IrPt2Cu (Pmmm)

This crystal was built from CoPt2Cu (Pmmm) by replacing Co by Ir.

We optimised the atoms and lattice with plane-wave PBEsol in our DFT code, keeping the symmetry. For comparison we relaxed it with the hybrid HSE06 (our DFT code), the machine-learned potential SevenNet-0 and r2SCAN (our DFT code).

Computing times, on virtual CPUs of a shared AMD EPYC server
Method | k-points | One run
PBEsol (our DFT code) | 13×10×7 | 32 s on 1 CPU
r2SCAN (our DFT code) | 13×10×7 | 28 s on 1 CPU
OFR2 (VASP) | 13×10×7 | not given
HISS (our DFT code) | 11×8×6 | 56 s on 4 CPUs
HSE06 (our DFT code) | 11×8×6 | 36 s on 4 CPUs
SevenNet-0 | n/a | under 1 s on 1 CPU
One run is the wall time to compute the 4-atom cell from scratch, at fixed geometry with those k-points, plus any analysis of its bands, orbitals and charges, which differs between methods.

The Fermi velocity is from interpolated bands, which at times puts it 10 to 20% too low. HSE06 tends to make a metal's bands too wide and its moments too large, so a GGA is often nearer to measurement. The density of states is a broadened average over interpolated bands, and can be 20% or more from the value at the Fermi level itself.

Property | PBEsol | HSE06 | SevenNet-0 | r2SCAN
Formation energy (eV/atom) | 0.016 | −0.007 | −0.007 | 0.000
Volume per atom (Å³) | 13.98 | 14.11 | 14.53 | 14.19
Bulk modulus (GPa) | 278 | n/a | 238 | 266
Density of states at E_F (states/eV per atom) | 1.11 | 0.72 | n/a | 1.02
Shear modulus (GPa) | 97 | n/a | 41 | 92
Debye temperature from elasticity (K) | 313 | n/a | 207 | 305
Highest phonon at Γ (cm⁻¹) | 206 | 204 | 174 | 199
Mean Fermi velocity (10⁵ m/s) | 2.8 | 3.7 | n/a | 3.0

It has no band gap in PBEsol, and the states at the Fermi level are mainly Pt d and Ir d. It has none in HISS or HSE06 either.

At 0 K, PBEsol finds no imaginary vibration at the zone centre, though SevenNet-0 finds it unstable, with imaginary vibration in a supercell of 64 atoms (down to 30i cm⁻¹).

The crystal is orthorhombic (Pmmm). Its primitive cell in POSCAR format:
IrPt2Cu
1.0
2.7164 0 0
0 3.8321 0
0 0 5.3713
Ir Cu Pt
1 1 2
Direct
0 0 0
0 0 0.5
0.5 0.5 0.2518
0.5 0.5 0.7482